Relaxed structures: TiPt

One point defect at a time was put into TiPt: Pt-on-Ti antisite; Pt vacancy; Ti-on-Pt antisite. The perfect cell has 32 atoms. Its lattice was held, and the atoms relaxed.

A neutral Pt-on-Ti antisite in TiPt (Pmma), 32-atom cell, relaxed in r2SCAN:
{"group": "Imm2", "cell": {"a": 9.227, "b": 11.013, "c": 9.705}, "sites": [["Pt", "2b", 0, 0.5, 0.7883], ["Pt", "4d", 0, 0.1245, 0.0322], ["Pt", "4d", 0, 0.1246, 0.5286], ["Pt", "4d", 0, 0.3735, 0.038], ["Pt", "4d", 0, 0.3774, 0.5321], ["Pt", "8e", 0.2455, 0.1252, 0.7172], ["Pt", "8e", 0.2466, 0.1247, 0.2207], ["Ti", "2a", 0, 0, 0.2781], ["Ti", "2a", 0, 0, 0.7698], ["Ti", "2b", 0, 0.5, 0.2776], ["Ti", "4c", 0.2386, 0.5, 0.9657], ["Ti", "4c", 0.2454, 0, 0.9674], ["Ti", "4d", 0, 0.2525, 0.2773], ["Ti", "4d", 0, 0.2577, 0.7751], ["Ti", "8e", 0.2483, 0.2576, 0.4755]]}

A neutral Pt-on-Ti antisite in TiPt (Pmma), 32-atom cell, relaxed in PBE:
{"group": "Imm2", "cell": {"a": 9.278, "b": 11.085, "c": 9.76}, "sites": [["Pt", "2b", 0, 0.5, 0.788], ["Pt", "4d", 0, 0.1245, 0.0317], ["Pt", "4d", 0, 0.1246, 0.5287], ["Pt", "4d", 0, 0.3736, 0.0381], ["Pt", "4d", 0, 0.3772, 0.5315], ["Pt", "8e", 0.2461, 0.125, 0.7178], ["Pt", "8e", 0.2463, 0.1248, 0.2201], ["Ti", "2a", 0, 0, 0.2783], ["Ti", "2a", 0, 0, 0.7713], ["Ti", "2b", 0, 0.5, 0.278], ["Ti", "4c", 0.2389, 0.5, 0.965], ["Ti", "4c", 0.2455, 0, 0.9672], ["Ti", "4d", 0, 0.2519, 0.2779], ["Ti", "4d", 0, 0.2565, 0.7759], ["Ti", "8e", 0.2482, 0.2557, 0.4752]]}

A neutral Pt vacancy in TiPt (Pmma), 32-atom cell, relaxed in r2SCAN:
{"group": "Imm2", "cell": {"a": 9.227, "b": 11.013, "c": 9.705}, "sites": [["Pt", "2a", 0, 0, 0.5307], ["Pt", "2b", 0, 0.5, 0.0374], ["Pt", "2b", 0, 0.5, 0.5281], ["Pt", "4c", 0.2439, 0, 0.7298], ["Pt", "4c", 0.2498, 0, 0.2163], ["Pt", "4d", 0, 0.2461, 0.0271], ["Pt", "4d", 0, 0.2509, 0.5311], ["Pt", "8e", 0.2474, 0.2496, 0.2182], ["Ti", "4d", 0, 0.1194, 0.2646], ["Ti", "4d", 0, 0.1338, 0.7713], ["Ti", "4d", 0, 0.3698, 0.2769], ["Ti", "4d", 0, 0.3793, 0.7777], ["Ti", "8e", 0.2449, 0.1263, 0.9782], ["Ti", "8e", 0.2478, 0.1242, 0.4744]]}

A neutral Pt vacancy in TiPt (Pmma), 32-atom cell, relaxed in PBE:
{"group": "Imm2", "cell": {"a": 9.278, "b": 11.085, "c": 9.76}, "sites": [["Pt", "2a", 0, 0, 0.5304], ["Pt", "2b", 0, 0.5, 0.0356], ["Pt", "2b", 0, 0.5, 0.5286], ["Pt", "4c", 0.245, 0, 0.7284], ["Pt", "4c", 0.2498, 0, 0.2169], ["Pt", "4d", 0, 0.2462, 0.0272], ["Pt", "4d", 0, 0.2507, 0.531], ["Pt", "8e", 0.2476, 0.2497, 0.2186], ["Ti", "4d", 0, 0.1201, 0.2656], ["Ti", "4d", 0, 0.1321, 0.7721], ["Ti", "4d", 0, 0.3708, 0.2778], ["Ti", "4d", 0, 0.3781, 0.7778], ["Ti", "8e", 0.245, 0.1259, 0.9778], ["Ti", "8e", 0.2478, 0.1245, 0.4738]]}

A neutral Ti-on-Pt antisite in TiPt (Pmma), 32-atom cell, relaxed in r2SCAN:
{"group": "Imm2", "cell": {"a": 9.227, "b": 11.013, "c": 9.705}, "sites": [["Pt", "2a", 0, 0, 0.5344], ["Pt", "2b", 0, 0.5, 0.0363], ["Pt", "2b", 0, 0.5, 0.5314], ["Pt", "4c", 0.2398, 0, 0.7309], ["Pt", "4c", 0.2473, 0, 0.2136], ["Pt", "4d", 0, 0.2412, 0.0303], ["Pt", "4d", 0, 0.2491, 0.5318], ["Pt", "8e", 0.2472, 0.249, 0.2179], ["Ti", "2a", 0, 0, 0.0289], ["Ti", "4d", 0, 0.1274, 0.2836], ["Ti", "4d", 0, 0.1369, 0.7689], ["Ti", "4d", 0, 0.3759, 0.2698], ["Ti", "4d", 0, 0.3817, 0.779], ["Ti", "8e", 0.2398, 0.3668, 0.4712], ["Ti", "8e", 0.2471, 0.3817, 0.9742]]}

A neutral Ti-on-Pt antisite in TiPt (Pmma), 32-atom cell, relaxed in PBE:
{"group": "Imm2", "cell": {"a": 9.278, "b": 11.085, "c": 9.76}, "sites": [["Pt", "2a", 0, 0, 0.5339], ["Pt", "2b", 0, 0.5, 0.0366], ["Pt", "2b", 0, 0.5, 0.532], ["Pt", "4c", 0.2408, 0, 0.73], ["Pt", "4c", 0.2477, 0, 0.2147], ["Pt", "4d", 0, 0.2422, 0.0298], ["Pt", "4d", 0, 0.2491, 0.5316], ["Pt", "8e", 0.2473, 0.249, 0.218], ["Ti", "2a", 0, 0, 0.0259], ["Ti", "4d", 0, 0.1258, 0.2829], ["Ti", "4d", 0, 0.1358, 0.7694], ["Ti", "4d", 0, 0.3747, 0.2709], ["Ti", "4d", 0, 0.3807, 0.7797], ["Ti", "8e", 0.2402, 0.3681, 0.4713], ["Ti", "8e", 0.247, 0.3806, 0.974]]}
